Relaxed structures: Ti2N

Biaxial strain was applied to Ti2N in the (001) plane. Positive strain is tensile. The atoms and the rest of the lattice relaxed, so that the only stress is the imposed one.

Ti2N (I41/amd), -3% biaxial strain in the (001) plane, relaxed in PBEsol:
{"group": "I4_1/amd", "origin": 2, "cell": {"a": 3.983, "c": 8.927}, "sites": [["N", "4a", 0, 0.25, 0.875], ["Ti", "8e", 0, 0.25, 0.1049]]}

Ti2N (I41/amd), -1.5% biaxial strain in the (001) plane, relaxed in PBEsol:
{"group": "I4_1/amd", "origin": 2, "cell": {"a": 4.044, "c": 8.852}, "sites": [["N", "4a", 0, 0.25, 0.875], ["Ti", "8e", 0, 0.25, 0.1056]]}

Ti2N (I41/amd), +1.5% biaxial strain in the (001) plane, relaxed in PBEsol:
{"group": "I4_1/amd", "origin": 2, "cell": {"a": 4.168, "c": 8.695}, "sites": [["N", "4a", 0, 0.25, 0.875], ["Ti", "8e", 0, 0.25, 0.1072]]}

Ti2N (I41/amd), +3% biaxial strain in the (001) plane, relaxed in PBEsol:
{"group": "I4_1/amd", "origin": 2, "cell": {"a": 4.229, "c": 8.612}, "sites": [["N", "4a", 0, 0.25, 0.875], ["Ti", "8e", 0, 0.25, 0.1081]]}

Ti2N (I41/amd), +3% biaxial strain in the (001) plane, other dimensions held, relaxed in PBEsol:
{"group": "I4_1/amd", "origin": 2, "cell": {"a": 4.229, "c": 8.775}, "sites": [["N", "4a", 0, 0.25, 0.875], ["Ti", "8e", 0, 0.25, 0.1057]]}
